Crystal record: LiCuCl2 (R-3m)

This crystal was modelled from AgCuCl2 (R-3m; itself made from AgBr by substitution) by replacing Ag by Li.

How was it computed?
The geometry is from PBEsol (420 eV cutoff) under symmetry constraints. Values from the machine-learned potential PET-OMAD-S follow a separate relaxation.

Computing times, on virtual CPUs of a shared Intel Xeon (Granite Rapids) server
Method | k-points | One run
PBEsol | 9×9×9 | 22 s on 1 CPU
PET-OMAD-S | n/a | under 1 s on 1 CPU
One run is the wall time to compute the 4-atom cell from scratch, at fixed geometry with those k-points, plus any analysis of its bands, orbitals and charges, which differs between methods.

A machine-learned potential finds that this structure, once disturbed, distorts and gains at least 95 meV per atom.

What does the calculation predict?
Property | Method and value
Band gap (eV) | PBEsol gives 1.99
Formation energy (eV/atom) | PBEsol gives −1.057, PET-OMAD-S gives −1.047
Volume per atom (Å³) | PBEsol gives 16.02, PET-OMAD-S gives 15.94
Harmonic-mean electron mass (m_e) | PBEsol gives 0.373
Harmonic-mean hole mass (m_e) | PBEsol gives 1.66

In PBEsol the gap is indirect; the valence edge is mainly Cu d; the conduction edge is mainly Cu s, Cl s and Li s.

What is known of its stability?
At 0 K, PBEsol finds it unstable against strain.

Where are the atoms?
The crystal is trigonal, R-3m (No. 166, hexagonal axes), with a = 3.597 Å, c = 17.155 Å. Its sites are Cl 6c (0, 0, 0.2480); Cu 3b (0, 0, 1/2); Li 3a (0, 0, 0). Li has 6 Cl at 2.54 Å; Cu has 6 Cl at 2.50 Å.